Crystal record: Sc4TiVPt6 (C2/m)

Sc4TiVPt6 was built from Sc2TiPd3 (Cmmm) by replacing 50% of the Ti by V in an ordered pattern, then replacing Pd by Pt.

We optimised the atoms and lattice with plane-wave r2SCAN in our DFT code, keeping the symmetry. For comparison we relaxed it with PBEsol (our DFT code) and the machine-learned potential PET-OMat-S.

Computing times, on virtual CPUs of a shared AMD EPYC server
Method | k-points | One run
r2SCAN (our DFT code) | 6×6×5 | 2 min on 2 CPUs
PBEsol (our DFT code) | 6×6×5 | 72 s on 2 CPUs
rMS-RPBEl (VASP) | 6×6×5 | not given
r2SCAN+rVV10 (our DFT code) | 6×6×5 | 91 s on 2 CPUs
PET-OMat-S | n/a | under 1 s on 1 CPU
PBEsol+DMFT (w2dynamics) | 6×6×6 | not given
One run is the wall time to compute the 12-atom cell from scratch, at fixed geometry with those k-points, plus any analysis of its bands, orbitals and charges, which differs between methods. DMFT's k-points and times are for primitive cells, which can have fewer atoms, and one run covers its bands and all the iterations of its loop.

r2SCAN tends to overstate a metal's moments. The density of states is a broadened average over interpolated bands, and can be 20% or more from the value at the Fermi level itself. Bulk Sc4TiVPt6 was computed with parallel spins. At its relaxed geometry under PBEsol, the lower of two antiparallel starts ends within 15 meV per magnetic atom, so the true order is left open.

The crystal is monoclinic (C2/m). Its primitive cell in POSCAR format:
Sc4TiVPt6
1.0
4.3336 0.1791 3.5007
-4.3336 -0.1791 3.5007
1.8979 -6.592 0
Sc V Ti Pt
4 1 1 6
Direct
0.1494 0.8506 0.3237
0.6932 0.3068 0.324
0.3068 0.6932 0.676
0.8506 0.1494 0.6763
0 0 0
0.5 0.5 0
0.5 0 0
0 0.5 0
0.3646 0.2055 0.6732
0.7945 0.6354 0.6732
0.6354 0.7945 0.3268
0.2055 0.3646 0.3268

At 0 K, r2SCAN finds it unstable, with imaginary vibration at the zone centre (down to 31i cm⁻¹).

Property | r2SCAN | PBEsol | PET-OMat-S
Formation energy (eV/atom) | −1.105 | −0.969 | −0.977
Spin moment per atom (μB) | 0.25 | 0.24 | n/a
Volume per atom (Å³) | 16.87 | 16.45 | 17.11
Bulk modulus (GPa) | n/a | 161 | 142
Density of states within 0.4 eV of E_F (states/eV per atom) | 0.65 | 0.79 | n/a

It has no band gap in r2SCAN. The hybrid HSE06 in our DFT code has no result, as its electronic state failed the program's own checks. Dynamical mean-field theory (PBEsol+DMFT in w2dynamics; U = 3.7 eV and J = 0.57 eV on Ti d; U = 4.9 eV and J = 0.64 eV on V d) describes the paramagnet at 600 K. Such results depend on U and J. The paramagnet is a metal whose carriers scatter off the localised d electrons of V, so no mass enhancement is given. It has unscreened d moments of up to 3.0 μB.